Crystal record: PdPtIn3 (P2/m)

PdPtIn3 was modelled from Pt2In3 (P-3m1) by making a 1 + 1 superlattice of Pt and Au (11-20) planes, then replacing Au by Pd.

Structure relaxed by r2SCAN in the program VASP. Relaxed separately: PBEsol (VASP) and the machine-learned potential PET-OMat-S.

Computing times, on virtual CPUs of a shared AMD EPYC server
Method | k-points | One run
r2SCAN (VASP) | 7×5×4 | not given
r2SCAN (GPAW) | 7×5×4 | 6.9 min on 8 CPUs
PBEsol (VASP) | 7×5×4 | not given
mBEEF (VASP) | 7×5×4 | not given
PET-OMat-S | n/a | under 1 s on 1 CPU
One run is the wall time to compute the 10-atom cell from scratch, at fixed geometry with those k-points, plus any analysis of its bands, orbitals and charges, which differs between methods.

The density of states is a broadened average over interpolated bands, and can be 20% or more from the value at the Fermi level itself.

The crystal is monoclinic, P2/m (No. 10), with a = 5.526 Å, b = 4.591 Å, c = 7.934 Å, β = 90.0°. Its sites are In 1a (0, 0, 0), 1f (0, 1/2, 1/2), 2m (0.355, 0, 0.333), 2n (0.652, 1/2, 0.167); Pd 2m (0.152, 0, 0.665); Pt 2n (0.159, 1/2, 0.168).

Property | r2SCAN | PBEsol | PET-OMat-S
Formation energy (eV/atom) | −0.570 | −0.489 | −0.463
Volume per atom (Å³) | 20.12 | 19.75 | 20.83
Bulk modulus (GPa) | n/a | n/a | 90
Density of states at E_F (states/eV per atom) | 0.24 | 0.26 | n/a

It has no band gap in r2SCAN.

At 0 K, PET-OMat-S finds no imaginary vibration in a supercell of 80 atoms.